Relaxed structures: VN

Films of VN with (110) faces were cut to different thicknesses. Each has the bulk's composition, and bare surfaces. The in-plane lattice was held at the bulk's, and all atoms relaxed.

The (110) surface of VN (F-43m), 4.6 Å film, relaxed in LDA (VASP):
6
Lattice="4.3557 0 0 0 3.08 0 0 0 16.0762" pbc="T T F"
N 1.171 0 6.314
V 1.925 1.54 6.803
V 0.237 0 8.038
N 3.37 1.54 8.038
V 1.925 1.54 9.273
N 1.171 0 9.762

The (110) surface of VN (F-43m), 4.6 Å film, relaxed in PBE (CP2K):
6
Lattice="4.4305 0 0 0 3.1329 0 0 0 16.0762" pbc="T T F"
N 1.202 0 6.282
V 1.951 1.566 6.783
V 0.247 0 8.038
N 3.415 1.566 8.038
V 1.951 1.566 9.294
N 1.202 0 9.794

The (110) surface of VN (F-43m), 7.7 Å film, relaxed in LDA (VASP):
10
Lattice="4.3557 0 0 0 3.08 0 0 0 19.1524" pbc="T T F"
N 1.149 0 6.324
V 1.921 1.54 6.791
V 0.142 0 7.988
N 3.32 1.54 7.986
N 1.07 0 9.576
V 2.202 1.54 9.576
V 0.142 0 11.164
N 3.32 1.54 11.167
V 1.921 1.54 12.361
N 1.149 0 12.829

The (110) surface of VN (F-43m), 7.7 Å film, relaxed in PBE (CP2K):
10
Lattice="4.4305 0 0 0 3.1329 0 0 0 19.1524" pbc="T T F"
N 1.177 0 6.268
V 1.943 1.566 6.75
N 3.374 1.566 7.945
V 0.15 0 7.966
N 1.09 0 9.576
V 2.236 1.566 9.576
V 0.15 0 11.186
N 3.374 1.566 11.207
V 1.943 1.566 12.402
N 1.177 0 12.885

The (110) surface of VN (F-43m), 10.8 Å film, relaxed in LDA (VASP):
14
Lattice="4.3557 0 0 0 3.08 0 0 0 22.2285" pbc="T T F"
N 1.135 0 6.342
V 1.914 1.54 6.805
N 3.368 1.54 7.943
V 0.202 0 8.079
V 2.197 1.54 9.453
N 1.101 0 9.728
V 4.18 0 11.114
N 3.207 1.54 11.114
N 1.101 0 12.501
V 2.197 1.54 12.776
V 0.202 0 14.149
N 3.368 1.54 14.285
V 1.914 1.54 15.423
N 1.135 0 15.887

The (110) surface of VN (F-43m), 10.8 Å film, relaxed in PBE (CP2K):
14
Lattice="4.4305 0 0 0 3.1329 0 0 0 22.2285" pbc="T T F"
N 1.16 0 6.267
V 1.932 1.566 6.741
N 3.421 1.566 7.876
V 0.207 0 8.043
V 2.238 1.566 9.415
N 1.127 0 9.71
V 4.247 0 11.114
N 3.274 1.566 11.114
N 1.127 0 12.519
V 2.238 1.566 12.813
V 0.207 0 14.186
N 3.421 1.566 14.353
V 1.932 1.566 15.488
N 1.16 0 15.962

The (110) surface of VN (F-43m), 13.8 Å film, relaxed in LDA (VASP):
18
Lattice="4.3557 0 0 0 3.08 0 0 0 25.3047" pbc="T T F"
N 1.2 0 6.31
V 1.971 1.54 6.786
V 0.245 0 8.022
N 3.404 1.54 7.957
V 2.201 1.54 9.453
N 1.086 0 9.696
V 4.244 0 11.107
N 3.182 1.54 11.13
N 0.978 0 12.652
V 2.071 1.54 12.652
V 4.244 0 14.197
N 3.182 1.54 14.174
N 1.086 0 15.608
V 2.201 1.54 15.852
V 0.245 0 17.283
N 3.404 1.54 17.348
V 1.971 1.54 18.519
N 1.2 0 18.995

The (110) surface of VN (F-43m), 13.8 Å film, relaxed in PBE (CP2K):
18
Lattice="4.4305 0 0 0 3.1329 0 0 0 25.3047" pbc="T T F"
N 1.221 0 6.204
V 1.985 1.566 6.695
N 3.45 1.566 7.867
V 0.247 0 7.954
V 2.234 1.566 9.393
N 1.104 0 9.648
V 4.323 0 11.09
N 3.249 1.566 11.101
N 1.012 0 12.652
V 2.127 1.566 12.652
V 4.323 0 14.215
N 3.249 1.566 14.204
N 1.104 0 15.656
V 2.234 1.566 15.912
V 0.247 0 17.351
N 3.45 1.566 17.438
V 1.985 1.566 18.61
N 1.221 0 19.101
